Relaxed structures: MgGeN2

The amount of As in MgGeN2 was varied, by putting it in place of one Mg atom in cells of 32 and 16 atoms. In each cell the atoms and the lattice relaxed.

MgGeN2 (Pna21), relaxed in B3LYP:
{"group": "Pna2_1", "cell": {"a": 5.537, "b": 6.621, "c": 5.211}, "sites": [["Ge", "4a", 0.0738, 0.6258, 0.0078], ["Mg", "4a", 0.0853, 0.1236, 0.0009], ["N", "4a", 0.061, 0.6069, 0.367], ["N", "4a", 0.1008, 0.1435, 0.4056]]}

As substituting for Mg in MgGeN2 (Pna21), 12.5% As, spin-polarized, relaxed in r2SCAN:
32
Lattice="-5.5 -0.0387 -5.1629 5.5442 -0.0068 -5.2099 -0.0409 -6.6815 5.1573" pbc="T T T"
Mg -0.459 -0.872 -7.747
N -0.333 -4.009 -5.886
N 2.192 -2.424 -5.681
N -0.519 -1.009 -5.649
Ge -2.338 -0.862 -5.158
Ge 3.171 -0.9 -5.186
As 0.177 -5.815 -5.052
Ge 0.436 -2.501 -5.128
N -5.183 -2.659 -3.267
N 0.347 -2.657 -3.277
N -2.434 -0.71 -3.298
N 3.102 -0.718 -3.328
N 0.548 -5.678 -3.092
N -2.21 -4.296 -3.1
N 3.34 -4.311 -3.097
Ge -3.125 -5.869 -2.579
Ge 2.395 -5.853 -2.601
Mg -3.216 -2.517 -2.583
Mg 2.309 -2.519 -2.61
Mg -0.449 -0.842 -2.617
Ge -0.441 -4.146 -2.516
N -2.82 -5.963 -0.786
N 2.402 -6.019 -0.751
N -0.278 -4.127 -0.676
N -0.704 -1.26 -0.637
N 2.202 -2.364 -0.506
Mg 0.451 -5.914 -0.013
Mg -2.272 -4.17 -0.009
Mg 3.19 -4.192 -0.035
Ge 0.405 -2.551 0.02
N 0.554 -5.717 2.097
Ge -0.394 -4.183 2.597

As substituting for Mg in MgGeN2 (Pna21), 12.5% As, spin-polarized, relaxed in PBEsol:
32
Lattice="-5.499 -0.0192 -5.1808 5.529 0.0062 -5.2129 -0.0297 -6.709 5.1888" pbc="T T T"
Mg -0.47 -0.857 -7.745
N -0.351 -3.962 -5.923
N 2.205 -2.402 -5.69
N -0.517 -0.971 -5.646
Ge 3.158 -0.869 -5.177
Ge -2.337 -0.848 -5.161
As 0.158 -5.874 -5.066
Ge 0.432 -2.486 -5.144
N 0.342 -2.662 -3.282
N -5.18 -2.647 -3.284
N -2.425 -0.715 -3.294
N 3.086 -0.718 -3.316
N 0.539 -5.729 -3.065
N -2.217 -4.302 -3.091
N 3.319 -4.321 -3.1
Ge -3.132 -5.872 -2.564
Ge 2.387 -5.867 -2.582
Mg -3.216 -2.518 -2.588
Mg 2.306 -2.529 -2.603
Mg -0.44 -0.834 -2.627
Ge -0.437 -4.168 -2.53
N -2.852 -5.975 -0.755
N 2.407 -6.019 -0.722
N -0.291 -4.11 -0.679
N -0.641 -1.169 -0.584
N 2.214 -2.375 -0.5
Mg 0.449 -5.902 0.002
Mg -2.281 -4.177 0.001
Mg 3.209 -4.202 -0.014
Ge 0.422 -2.551 0.028
N 0.55 -5.732 2.115
Ge -0.398 -4.188 2.609

As substituting for Mg in MgGeN2 (Pna21), 12.5% As, spin-polarized, relaxed in r2SCAN+rVV10:
32
Lattice="-5.487 -0.0379 -5.1521 5.5303 -0.0062 -5.1981 -0.0403 -6.6724 5.147" pbc="T T T"
Mg -0.455 -0.868 -7.73
N -0.334 -4.002 -5.874
N 2.188 -2.42 -5.669
N -0.517 -1.004 -5.636
Ge 3.164 -0.897 -5.174
Ge 0.435 -2.497 -5.117
Ge -2.333 -0.86 -5.146
As 0.173 -5.809 -5.044
N -5.169 -2.652 -3.259
N 0.346 -2.653 -3.269
N -2.428 -0.71 -3.289
N 3.096 -0.718 -3.318
N 0.545 -5.671 -3.086
N -2.207 -4.289 -3.093
N 3.329 -4.303 -3.091
Ge -3.119 -5.86 -2.572
Ge 2.388 -5.844 -2.595
Mg -3.206 -2.513 -2.576
Mg 2.305 -2.515 -2.604
Mg -0.446 -0.84 -2.614
Ge -0.441 -4.141 -2.51
N -2.819 -5.952 -0.779
N 2.395 -6.009 -0.747
N -0.277 -4.123 -0.671
N -0.7 -1.26 -0.639
N 2.2 -2.362 -0.506
Mg 0.449 -5.907 -0.011
Mg -2.268 -4.163 -0.008
Mg 3.181 -4.187 -0.035
Ge 0.406 -2.548 0.021
N 0.55 -5.709 2.093
Ge -0.394 -4.176 2.592

As substituting for Mg in MgGeN2 (Pna21), 12.5% As, spin-polarized, relaxed in HSE06:
32
Lattice="-5.4936 -0.0418 -5.1461 5.5413 -0.0095 -5.1966 -0.0429 -6.675 5.1386" pbc="T T T"
Mg -0.453 -0.876 -7.731
N -0.319 -4.022 -5.857
N 2.186 -2.423 -5.659
N -0.522 -1.016 -5.635
Ge 3.172 -0.904 -5.176
Ge 0.436 -2.501 -5.111
Ge -2.336 -0.863 -5.144
As 0.176 -5.798 -5.048
N -5.176 -2.666 -3.254
N 0.346 -2.655 -3.268
N -2.433 -0.707 -3.29
N 3.102 -0.712 -3.321
N 0.554 -5.659 -3.112
N -2.205 -4.297 -3.09
N 3.343 -4.31 -3.084
Ge -3.12 -5.865 -2.571
Ge 2.393 -5.848 -2.604
Mg -3.209 -2.515 -2.573
Mg 2.309 -2.514 -2.606
Mg -0.451 -0.844 -2.602
Ge -0.439 -4.143 -2.512
N -2.827 -5.958 -0.781
N 2.397 -6.02 -0.759
N -0.269 -4.134 -0.677
N -0.714 -1.284 -0.639
N 2.198 -2.359 -0.503
Mg 0.45 -5.918 -0.012
Mg -2.264 -4.166 -0.012
Mg 3.18 -4.189 -0.041
Ge 0.402 -2.554 0.018
N 0.554 -5.711 2.095
Ge -0.392 -4.182 2.591

As substituting for Mg in MgGeN2 (Pna21), 12.5% As, spin-polarized, relaxed in B3LYP:
32
Lattice="-5.5456 -0.039 -5.205 5.5879 -0.0092 -5.2499 -0.0388 -6.6975 5.1965" pbc="T T T"
Mg -0.47 -0.884 -7.802
N -0.346 -4.018 -5.935
N 2.207 -2.437 -5.73
N -0.522 -1.009 -5.697
Ge 0.441 -2.507 -5.171
Ge -2.352 -0.864 -5.199
Ge 3.197 -0.909 -5.227
As 0.18 -5.824 -5.086
N 3.135 -0.727 -3.356
N -5.219 -2.665 -3.298
N 0.355 -2.662 -3.307
N -2.447 -0.715 -3.326
N 0.555 -5.695 -3.116
N -2.224 -4.306 -3.129
N 3.369 -4.323 -3.127
Ge -3.149 -5.888 -2.602
Ge 2.414 -5.871 -2.62
Mg -3.248 -2.525 -2.603
Mg 2.322 -2.526 -2.626
Mg -0.459 -0.851 -2.63
Ge -0.444 -4.156 -2.537
N -2.847 -5.981 -0.8
N 2.422 -6.032 -0.757
N -0.289 -4.135 -0.685
N -0.707 -1.253 -0.639
N 2.217 -2.372 -0.513
Mg 0.461 -5.924 -0.013
Mg -2.288 -4.19 -0.009
Mg 3.218 -4.197 -0.029
Ge 0.407 -2.555 0.018
N 0.56 -5.734 2.11
Ge -0.399 -4.192 2.616

As substituting for Mg in MgGeN2 (Pna21), 25% As, relaxed in r2SCAN (doubtful: the cells may differ in a second way, such as a distortion that only some of them made, so their differences needn't come from the stated change):
16
Lattice="-0.0696 0.0504 5.2999 5.5964 0.0774 -0.0737 0.0937 6.6211 0.0635" pbc="T T T"
Mg 3.37 2.636 -0.004
Ge 3.223 5.8 0.047
Ge 0.417 4.131 0.133
N 3.19 6.026 1.899
N 0.383 4.034 1.996
N 3.393 2.507 2.122
N 0.542 0.952 2.577
Ge 2.398 0.962 2.564
Ge 5.193 2.608 2.672
Mg 2.345 4.267 2.709
Mg 5.136 5.885 2.691
N 2.576 0.891 4.474
N 5.357 2.646 4.591
N 4.688 5.308 4.593
N 2.075 4.401 4.823
As 0.669 0.944 5.095

As substituting for Mg in MgGeN2 (Pna21), 25% As, relaxed in PBEsol (doubtful: the cells may differ in a second way, such as a distortion that only some of them made, so their differences needn't come from the stated change):
16
Lattice="-0.073 0.0495 5.2959 5.604 0.0768 -0.0772 0.093 6.6278 0.0622" pbc="T T T"
Mg 3.373 2.639 -0.006
Ge 3.227 5.811 0.046
Ge 0.422 4.132 0.135
N 3.193 6.029 1.9
N 0.385 4.04 2.001
N 3.392 2.514 2.117
N 0.536 0.949 2.555
Ge 2.397 0.966 2.557
Ge 5.197 2.611 2.668
Mg 2.351 4.271 2.707
Mg 5.143 5.891 2.676
N 2.57 0.895 4.472
N 5.358 2.641 4.592
N 4.704 5.33 4.589
N 2.081 4.403 4.817
As 0.653 0.917 5.084

As substituting for Mg in MgGeN2 (Pna21), 25% As, relaxed in r2SCAN+rVV10 (doubtful: the cells may differ in a second way, such as a distortion that only some of them made, so their differences needn't come from the stated change):
16
Lattice="-0.0733 0.0528 5.2858 5.5889 0.0746 -0.0775 0.0906 6.6006 0.0663" pbc="T T T"
Mg 3.367 2.633 -0.008
Ge 3.216 5.783 0.046
Ge 0.415 4.117 0.136
N 3.184 6.009 1.894
N 0.383 4.024 1.996
N 3.386 2.505 2.113
N 0.537 0.949 2.565
Ge 2.392 0.963 2.553
Ge 5.182 2.6 2.666
Mg 2.342 4.257 2.704
Mg 5.126 5.866 2.682
N 2.569 0.894 4.461
N 5.345 2.629 4.582
N 4.668 5.278 4.573
N 2.064 4.39 4.809
As 0.664 0.933 5.086
